Relaxed structures: Ta3Co2Cu

In Ta3Co2Cu, a fraction x of the Ta atoms was replaced by Nb. Every composition used one cell of 12 atoms with 6 of these sites, and the atoms and the lattice relaxed.

Ta2NbCo2Cu (I4/mmm), relaxed in PBEsol:
{"group": "I4/mmm", "cell": {"a": 3.904, "c": 21.96}, "sites": [["Co", "8g", 0, 0.5, 0.0811], ["Cu", "4d", 0, 0.5, 0.25], ["Nb", "4e", 0, 0, 0.1625], ["Ta", "2a", 0, 0, 0], ["Ta", "2b", 0, 0, 0.5], ["Ta", "4e", 0, 0, 0.3396]]}

Ta2NbCo2Cu (I4/mmm), relaxed in HSE06 (doubtful: the cells may differ in a second way, such as a distortion that only some of them made, so their differences needn't come from the stated change):
{"group": "I4/mmm", "cell": {"a": 3.891, "c": 22.567}, "sites": [["Co", "8g", 0, 0.5, 0.0814], ["Cu", "4d", 0, 0.5, 0.25], ["Nb", "4e", 0, 0, 0.1662], ["Ta", "2a", 0, 0, 0], ["Ta", "2b", 0, 0, 0.5], ["Ta", "4e", 0, 0, 0.3471]]}

Ta3Nb3Co4Cu2 (I4/mmm), relaxed in PBEsol:
{"group": "I4/mmm", "cell": {"a": 3.894, "c": 22.058}, "sites": [["Co", "8g", 0, 0.5, 0.0818], ["Cu", "4d", 0, 0.5, 0.25], ["Nb", "2a", 0, 0, 0], ["Nb", "4e", 0, 0, 0.3381], ["Ta", "2b", 0, 0, 0.5], ["Ta", "4e", 0, 0, 0.1609]]}

Ta3Nb3Co4Cu2 (I4/mmm), relaxed in HSE06 (doubtful: the cells may differ in a second way, such as a distortion that only some of them made, so their differences needn't come from the stated change):
{"group": "I4/mmm", "cell": {"a": 3.888, "c": 22.591}, "sites": [["Co", "8g", 0, 0.5, 0.0821], ["Cu", "4d", 0, 0.5, 0.25], ["Nb", "2a", 0, 0, 0], ["Nb", "4e", 0, 0, 0.3338], ["Ta", "2b", 0, 0, 0.5], ["Ta", "4e", 0, 0, 0.1529]]}

TaNb5Co4Cu2 (I4/mmm), relaxed in PBEsol:
{"group": "I4/mmm", "cell": {"a": 3.88, "c": 22.188}, "sites": [["Co", "8g", 0, 0.5, 0.0813], ["Cu", "4d", 0, 0.5, 0.25], ["Nb", "2a", 0, 0, 0], ["Nb", "4e", 0, 0, 0.1616], ["Nb", "4e", 0, 0, 0.3393], ["Ta", "2b", 0, 0, 0.5]]}

TaNb5Co4Cu2 (I4/mmm), relaxed in HSE06:
{"group": "I4/mmm", "cell": {"a": 3.868, "c": 22.636}, "sites": [["Co", "8g", 0, 0.5, 0.081], ["Cu", "4d", 0, 0.5, 0.25], ["Nb", "2a", 0, 0, 0], ["Nb", "4e", 0, 0, 0.1612], ["Nb", "4e", 0, 0, 0.3426], ["Ta", "2b", 0, 0, 0.5]]}
